Relaxed structures: Hf2ZrMoN4

A uniaxial stress strained Hf2ZrMoN4 along [11-20]. Positive strain is tensile. The atoms and the rest of the lattice relaxed, so that the only stress is the imposed one.

Hf2ZrMoN4 (P3m1), +0.8% uniaxial strain along [11-20], relaxed in PBEsol (VASP):
{"group": "Cm", "cell": {"a": 5.262, "b": 3.066, "c": 11.332, "beta": 90.03}, "sites": [["Hf", "2a", 0.4993, 0.5, 0.253], ["Hf", "2a", 0.4995, 0.5, 0.0017], ["Mo", "2a", 0.0004, 0, 0.4991], ["N", "2a", 0.1647, 0.5, 0.1255], ["N", "2a", 0.1661, 0.5, 0.6161], ["N", "2a", 0.3343, 0, 0.3743], ["N", "2a", 0.3348, 0, 0.8826], ["Zr", "2a", 0.0009, 0, 0.7478]]}

Hf2ZrMoN4 (P3m1), +1.6% uniaxial strain along [11-20], relaxed in PBEsol (VASP):
{"group": "Cm", "cell": {"a": 5.257, "b": 3.09, "c": 11.304, "beta": 90.04}, "sites": [["Hf", "2a", 0.4987, 0.5, 0.253], ["Hf", "2a", 0.4992, 0.5, 0.0017], ["Mo", "2a", 0.0007, 0, 0.4992], ["N", "2a", 0.1632, 0.5, 0.1255], ["N", "2a", 0.1655, 0.5, 0.6162], ["N", "2a", 0.3353, 0, 0.3739], ["N", "2a", 0.336, 0, 0.8828], ["Zr", "2a", 0.0014, 0, 0.7477]]}

Hf2ZrMoN4 (P3m1), +2.4% uniaxial strain along [11-20], relaxed in PBEsol (VASP):
{"group": "Cm", "cell": {"a": 5.253, "b": 3.114, "c": 11.276, "beta": 90.05}, "sites": [["Hf", "2a", 0.4984, 0.5, 0.2532], ["Hf", "2a", 0.499, 0.5, 0.0018], ["Mo", "2a", 0.0009, 0, 0.4992], ["N", "2a", 0.1622, 0.5, 0.1255], ["N", "2a", 0.1647, 0.5, 0.6162], ["N", "2a", 0.3362, 0, 0.3735], ["N", "2a", 0.3369, 0, 0.883], ["Zr", "2a", 0.0017, 0, 0.7477]]}

Hf2ZrMoN4 (P3m1), +2.4% uniaxial strain along [11-20], other dimensions held, relaxed in PBEsol (VASP):
{"group": "Cm", "cell": {"a": 5.268, "b": 3.114, "c": 11.361, "beta": 90.0}, "sites": [["Hf", "2a", 0.4986, 0.5, 0.2532], ["Hf", "2a", 0.4988, 0.5, 0.0018], ["Mo", "2a", 0.001, 0, 0.4993], ["N", "2a", 0.1625, 0.5, 0.1255], ["N", "2a", 0.1651, 0.5, 0.616], ["N", "2a", 0.3359, 0, 0.3734], ["N", "2a", 0.3365, 0, 0.8832], ["Zr", "2a", 0.0016, 0, 0.7477]]}
